RbCu2Zn2As3 (P-4m2)

RbCu2Zn2As3 was modelled from CsMg2Zn2As3 (P-4m2) by replacing Cs by Rb, then replacing Mg by Cu.

We optimised the atoms and lattice with plane-wave r2SCAN in VASP, keeping the symmetry. We then ran the hybrid HSE06 (VASP) on the result. For comparison we relaxed it with PBEsol (VASP) and the machine-learned potential PET-OMat-S.

Computing times, on virtual CPUs of a shared Intel Xeon server
Method | k-points | One run
r2SCAN (VASP) | 9×9×4 | not given
r2SCAN (GPAW) | 9×9×4 | 2.3 min on 8 CPUs
PBEsol (VASP) | 9×9×4 | not given
HSE06 (VASP) | 8×8×4 | not given
PET-OMat-S | n/a | under 1 s on 1 CPU
One run is the wall time to compute the 8-atom cell from scratch, at fixed geometry with those k-points, plus any analysis of its bands, orbitals and charges, which differs between methods. HSE06 (VASP) takes its exact exchange from every second k-point along each axis.

HSE06 tends to make a metal's bands too wide and its moments too large, so a GGA is often nearer to measurement. The density of states is a broadened average over interpolated bands, and can be 20% or more from the value at the Fermi level itself.

The crystal is tetragonal (P-4m2). Its primitive cell in JSON:
{"lattice_angstrom": [[4.0247, 0.0, 0.0], [0.0, 4.0247, 0.0], [0.0, 0.0, 10.3105]], "species": ["Cu", "Cu", "Zn", "Zn", "As", "As", "As", "Rb"], "fractional": [[0.0, 0.5, 0.3465], [0.5, 0.0, 0.6535], [0.0, 0.5, 0.6534], [0.5, 0.0, 0.3466], [0.0, 0.0, 0.5], [0.5, 0.5, 0.2124], [0.5, 0.5, 0.7876], [0.0, 0.0, 0.0]]}

Property | r2SCAN | HSE06 | PBEsol | PET-OMat-S
Formation energy (eV/atom) | −0.252 | n/a | −0.153 | −0.175
Volume per atom (Å³) | 20.88 | n/a | 20.23 | 21.49
Bulk modulus (GPa) | n/a | n/a | n/a | 37
Density of states at E_F (states/eV per atom) | 0.42 | 0.32 | 0.43 | n/a

It has no band gap in r2SCAN, and the states at the Fermi level are mainly As p and Cu d. It has none in HSE06 either.

At 0 K, PET-OMat-S finds no imaginary vibration in a supercell of 32 atoms.